Lu3Mn9Ni2 (Immm)

The starting structure is that of Lu3Pd2Ga9 (Immm), with Ga replaced by Mn, and Pd replaced by Ni.

VASP relaxed the atoms and the lattice in PBE, with PBE PAW potentials (Mn_pv, Ni_pv, Lu_3), a 520 eV cutoff, Gaussian smearing of 0.1 eV and 7×7×7 k-points along the computed cell's own vectors. The spins are collinear and spin–orbit coupling is left out, so no moment has an orbital part. An atom's moment is the part within a sphere round it, so the atoms' moments needn't add up to the cell's. In a test, such moments on V to Ni lay typically 0.2 to 0.4 μB from measured ordered moments.

Computing times, on virtual CPUs of a shared Intel Xeon server
Method | k-points | Work | Runs | Total CPU time
PBE (VASP) | 7×7×7 | 1 cell of 14 atoms, relaxed | 9 | 81 h
A total includes any relaxation, mostly from another method's geometry, and further runs for band edges, spin states, other properties or references, whose cells and meshes can differ.

The PBE formation energy is against the pure elements, each relaxed by the same method, and has no fitted corrections. In a test on known compounds, such values lay typically 0.05 eV per atom from measured enthalpies, and over 0.18 in one case of ten. It doesn't show whether the crystal is stable against other compounds.

Property | Method and value
Net spin moment of the 14-atom cell | PBE gives 1.31 μB
Formation energy | PBE gives −0.003 eV/atom
Volume | PBE gives 14.78 Å³ per atom

In PBE the state given has antiparallel spins that don't cancel, and no gap or one of under 0.1 eV. Its spins started with sizes of 4 μB on Mn and 1.5 μB on Ni. The crystal was first relaxed from a start with parallel spins, and one other pattern of signs was then tried at that geometry. That ended with much the same moments as the first. An order that wasn't tried may lie lower. The relaxation kept the symmetry of the atoms and their starting spins. Any distortions of under 0.02 Å were then averaged out.

The crystal is orthorhombic (Immm). Its 14-atom cell in extended XYZ format, in Å:
14
Lattice="3.9964 0 0 -1.9982 4.4484 5.8203 1.9982 -4.4484 5.8203" pbc="T T T"
Mn 0 2.408 4.339
Mn 3.996 -2.408 7.301
Mn 3.996 -2.408 4.339
Mn 0 2.408 7.301
Mn 1.998 -1.434 7.956
Mn 1.998 1.434 3.685
Mn 1.998 1.434 7.956
Mn 1.998 -1.434 3.685
Mn 1.998 0 0
Ni 1.998 -2.67 5.82
Ni 1.998 2.67 5.82
Lu 0 0 5.82
Lu 0 0 2.266
Lu 0 0 9.375

Spin moments in μB, in the same order of atoms:
PBE: −1.98 −1.98 −1.98 −1.98 1.64 1.64 1.64 1.64 2.84 −0.05 −0.05 −0.06 −0.01 −0.01